Relaxed structures: VPt3

The crystal structure of VPt3 was changed from Pm-3m to Pmmn or P63/mmc. The composition was held, and the atoms and the lattice relaxed within each structure's symmetry.

VPt3 (Pm-3m), spin-polarized, relaxed in vdW-DF-cx (VASP):
{"group": "Pm-3m", "cell": {"a": 3.881}, "sites": [["Pt", "3c", 0, 0.5, 0.5], ["V", "1a", 0, 0, 0]]}

VPt3 (Pmmn), relaxed in r2SCAN (our DFT code):
{"group": "Pmmn", "origin": 2, "cell": {"a": 4.459, "b": 5.476, "c": 4.787}, "sites": [["Pt", "2b", 0.25, 0.75, 0.1543], ["Pt", "4e", 0.25, 0.0006, 0.6667], ["V", "2a", 0.25, 0.25, 0.1598]]}

VPt3 (Pmmn), relaxed in PBEsol (our DFT code):
{"group": "Pmmn", "origin": 2, "cell": {"a": 4.429, "b": 5.451, "c": 4.766}, "sites": [["Pt", "2b", 0.25, 0.75, 0.1552], ["Pt", "4e", 0.25, 0.0003, 0.6668], ["V", "2a", 0.25, 0.25, 0.1613]]}

VPt3 (Pmmn), relaxed in r2SCAN+rVV10 (VASP):
{"group": "Pmmn", "origin": 2, "cell": {"a": 4.455, "b": 5.47, "c": 4.779}, "sites": [["Pt", "2b", 0.25, 0.75, 0.1545], ["Pt", "4e", 0.25, 0.0005, 0.6666], ["V", "2a", 0.25, 0.25, 0.1601]]}

VPt3 (Pmmn), relaxed in HSE06 (our DFT code):
{"group": "Pmmn", "origin": 2, "cell": {"a": 4.452, "b": 5.458, "c": 4.755}, "sites": [["Pt", "2b", 0.25, 0.75, 0.1535], ["Pt", "4e", 0.25, 0.0012, 0.6669], ["V", "2a", 0.25, 0.25, 0.1557]]}

VPt3 (P63/mmc), spin-polarized, relaxed in r2SCAN (our DFT code):
{"group": "P6_3/mmc", "cell": {"a": 5.505, "c": 4.489}, "sites": [["Pt", "6h", 0.1693, 0.3386, 0.25], ["V", "2d", "1/3", "2/3", 0.75]]}

VPt3 (P63/mmc), spin-polarized, relaxed in PBEsol (our DFT code):
{"group": "P6_3/mmc", "cell": {"a": 5.46, "c": 4.469}, "sites": [["Pt", "6h", 0.1699, 0.3398, 0.25], ["V", "2d", "1/3", "2/3", 0.75]]}

VPt3 (P63/mmc), spin-polarized, relaxed in vdW-DF-cx (VASP):
{"group": "P6_3/mmc", "cell": {"a": 5.475, "c": 4.481}, "sites": [["Pt", "6h", 0.1699, 0.3397, 0.25], ["V", "2d", "1/3", "2/3", 0.75]]}

VPt3 (P63/mmc), spin-polarized, relaxed in r2SCAN+rVV10 (VASP):
{"group": "P6_3/mmc", "cell": {"a": 5.497, "c": 4.483}, "sites": [["Pt", "6h", 0.1693, 0.3385, 0.25], ["V", "2d", "1/3", "2/3", 0.75]]}

VPt3 (P63/mmc), spin-polarized, relaxed in HSE06 (our DFT code):
{"group": "P6_3/mmc", "cell": {"a": 5.488, "c": 4.507}, "sites": [["Pt", "6h", 0.1681, 0.3363, 0.25], ["V", "2d", "1/3", "2/3", 0.75]]}
